Relaxed structures: As2Te3

In As2Te3, one Te atom in 18 (site 2 of 3) was replaced by Be, Ca or Rh. All runs used one cell of 30 atoms, in which the atoms and the lattice relaxed.

As2Te3 (C2/m), relaxed in r2SCAN+D3(BJ) (VASP):
{"group": "C2/m", "cell": {"a": 14.605, "b": 4.015, "c": 9.98, "beta": 94.8}, "sites": [["As", "4i", 0.118, 0, 0.4384], ["As", "4i", 0.205, 0.5, 0.1418], ["Te", "4i", 0.0352, 0.5, 0.2868], ["Te", "4i", 0.1279, 0, 0.9685], ["Te", "4i", 0.2213, 0.5, 0.6638]]}

As2Te3 (C2/m), relaxed in optB88-vdW (CP2K):
{"group": "C2/m", "cell": {"a": 14.692, "b": 4.125, "c": 10.219, "beta": 96.12}, "sites": [["As", "4i", 0.1177, 0, 0.4382], ["As", "4i", 0.2032, 0.5, 0.1407], ["Te", "4i", 0.0319, 0.5, 0.2846], ["Te", "4i", 0.1257, 0, 0.9648], ["Te", "4i", 0.2191, 0.5, 0.6621]]}

Be substituting for Te (site 2 of 3) in As2Te3 (C2/m), 1 in 18, relaxed in rVV10 (our DFT code):
30
Lattice="-7.2752 -6.0877 0.1101 -7.2752 6.0877 0.1101 1.0345 0 -10.2886" pbc="T T T"
Te -0.823 0 -9.9
Te -8.042 -1.98 -9.751
Te -8.042 1.98 -9.751
As -3.552 0 -8.769
As -10.677 -1.751 -8.633
As -10.677 1.751 -8.633
Te -6.061 0 -7.276
Te -6.038 -4.19 -7.218
Te -6.038 4.19 -7.218
Be -11.444 0 -7.082
Te -2.453 -2.136 -6.817
Te -2.453 2.136 -6.817
As -4.924 -2.093 -5.746
As -4.924 2.093 -5.746
As -12.1 0 -4.97
As -1.189 0 -4.53
As -8.36 -2.013 -4.358
As -8.36 2.013 -4.358
Te -3.655 0 -3.46
Te -10.909 -2.027 -3.433
Te -10.909 2.027 -3.433
Te -7.372 -4.034 -2.835
Te -7.372 4.034 -2.835
Te -7.276 0 -2.714
As -2.828 -1.992 -1.283
As -9.933 0 -1.268
As -2.828 1.992 -1.283
Te -5.427 -2.022 -0.287
Te -12.643 0 -0.335
Te -5.427 2.022 -0.287

Be substituting for Te (site 2 of 3) in As2Te3 (C2/m), 1 in 18, relaxed in r2SCAN+D3(BJ) (VASP):
30
Lattice="-7.2867 -5.9242 0.015 -7.2867 5.9242 0.015 0.9053 0 -10.0542" pbc="T T T"
Te -8.219 -1.919 -9.679
Te -0.967 0 -9.743
Te -8.219 1.919 -9.679
As -10.734 -1.73 -8.6
As -3.598 0 -8.617
As -10.734 1.73 -8.6
Te -6.08 0 -7.206
Te -6.096 -4.082 -7.059
Be -11.452 0 -7.097
Te -6.096 4.082 -7.059
Te -2.57 -2.083 -6.708
Te -2.57 2.083 -6.708
As -4.997 -2.034 -5.694
As -4.997 2.034 -5.694
As -12.183 0 -5.036
As -8.501 -1.949 -4.368
As -1.299 0 -4.447
As -8.501 1.949 -4.368
Te -10.982 -1.97 -3.446
Te -3.691 0 -3.367
Te -10.982 1.97 -3.446
Te -7.493 -3.921 -2.901
Te -7.493 3.921 -2.901
Te -7.417 0 -2.775
As -10.021 0 -1.413
As -2.861 -1.933 -1.333
As -2.861 1.933 -1.333
Te -12.63 0 -0.448
Te -5.389 -1.948 -0.32
Te -5.389 1.948 -0.32

Ca substituting for Te (site 2 of 3) in As2Te3 (C2/m), 1 in 18, relaxed in rVV10 (our DFT code):
30
Lattice="-7.2063 -6.1121 0.1013 -7.2063 6.1121 0.1013 1.0145 0 -10.3111" pbc="T T T"
Te -0.89 0 -10
Te -8.05 -2.015 -9.811
Te -8.05 2.015 -9.811
As -3.407 0 -8.872
As -10.622 -1.892 -8.745
As -10.622 1.892 -8.745
Te -6.132 -4.096 -7.342
Te -6.132 4.096 -7.342
Te -6.192 0 -7.227
Te -2.497 -2.14 -6.77
Te -2.497 2.14 -6.77
Ca -9.505 0 -6.419
As -5.026 -2.1 -5.754
As -5.026 2.1 -5.754
As -12.526 0 -5.58
As -0.953 0 -4.544
As -8.318 -2.002 -4.249
As -8.318 2.002 -4.249
Te -3.593 0 -3.504
Te -10.877 -1.991 -3.406
Te -10.877 1.991 -3.406
Te -7.271 -4.1 -2.751
Te -7.271 4.1 -2.751
Te -7.216 0 -2.609
As -2.865 -2.009 -1.507
As -2.865 2.009 -1.507
As -9.917 0 -1.275
Te -5.423 -2.02 -0.32
Te -12.612 0 -0.285
Te -5.423 2.02 -0.32

Rh substituting for Te (site 2 of 3) in As2Te3 (C2/m), 1 in 18, relaxed in rVV10 (our DFT code):
30
Lattice="-6.8285 -6.1815 0.2776 -6.8285 6.1815 0.2776 1.1901 0 -10.4722" pbc="T T T"
Te -0.705 0 -10.088
Te -7.307 -2.109 -9.778
Te -7.307 2.109 -9.778
As -3.309 0 -9.161
As -9.568 -1.68 -7.971
As -9.568 1.68 -7.971
Te -5.523 -4.224 -7.292
Te -5.523 4.224 -7.292
Te -6.003 0 -7.23
Te -2.194 -2.017 -6.827
Te -2.194 2.017 -6.827
Rh -8.646 0 -6.381
As -4.666 -2.096 -5.735
As -4.666 2.096 -5.735
As -10.96 0 -5.444
As -0.967 0 -4.608
As -7.897 -1.848 -4.288
As -7.897 1.848 -4.288
Te -3.484 0 -3.525
Te -10.406 -2.06 -3.21
Te -10.406 2.06 -3.21
Te -6.799 -4.094 -2.792
Te -6.799 4.094 -2.792
Te -6.783 0 -2.569
As -2.728 -2.083 -1.45
As -2.728 2.083 -1.45
As -9.507 0 -0.853
Te -5.228 -2.172 -0.272
Te -5.228 2.172 -0.272
Te -12.009 0 0.333

Rh substituting for Te (site 2 of 3) in As2Te3 (C2/m), 1 in 18, relaxed in r2SCAN+D3(BJ) (VASP):
30
Lattice="-7.0127 -5.9705 0.1522 -7.0127 5.9705 0.1522 1.05 0 -9.9752" pbc="T T T"
Te -0.872 0 -9.621
Te -7.641 -2.039 -9.41
Te -7.641 2.039 -9.41
As -3.425 0 -8.772
As -9.843 -1.639 -7.892
As -9.843 1.639 -7.892
Te -6.225 0 -7.025
Te -5.778 -4.134 -6.941
Te -5.778 4.134 -6.941
Te -2.452 -1.963 -6.509
Te -2.452 1.963 -6.509
Rh -8.958 0 -6.278
As -4.899 -2.034 -5.552
As -4.899 2.034 -5.552
As -11.245 0 -5.452
As -1.249 0 -4.513
As -8.356 -1.764 -4.213
As -8.356 1.764 -4.213
Te -3.634 0 -3.346
Te -10.755 -1.941 -3.112
Te -10.755 1.941 -3.112
Te -7.187 -3.9 -2.89
Te -7.187 3.9 -2.89
Te -7.113 0 -2.561
As -2.826 -2.013 -1.442
As -2.826 2.013 -1.442
As -9.721 0 -1.054
Te -5.267 -2.089 -0.323
Te -5.267 2.089 -0.323
Te -12.18 0 0.128

Rh substituting for Te (site 2 of 3) in As2Te3 (C2/m), 1 in 18, relaxed in optB88-vdW (CP2K):
30
Lattice="-6.7927 -6.2198 0.3388 -6.7927 6.2198 0.3388 1.2773 0 -10.482" pbc="T T T"
Te -0.62 0 -10.058
Te -7.168 -2.11 -9.698
Te -7.168 2.11 -9.698
As -3.218 0 -9.134
As -9.46 -1.687 -7.867
As -9.46 1.687 -7.867
Te -5.451 -4.238 -7.241
Te -5.942 0 -7.175
Te -5.451 4.238 -7.241
Te -2.122 -2.03 -6.805
Te -2.122 2.03 -6.805
Rh -8.543 0 -6.276
As -4.581 -2.12 -5.675
As -4.581 2.12 -5.675
As -10.854 0 -5.341
As -0.903 0 -4.582
As -7.803 -1.842 -4.24
As -7.803 1.842 -4.24
Te -3.44 0 -3.502
Te -10.317 -2.075 -3.138
Te -10.317 2.075 -3.138
Te -6.692 -4.131 -2.715
Te -6.692 4.131 -2.715
Te -6.684 0 -2.494
As -2.702 -2.096 -1.435
As -2.702 2.096 -1.435
As -9.449 0 -0.755
Te -5.209 -2.166 -0.267
Te -5.209 2.166 -0.267
Te -11.956 0 0.412
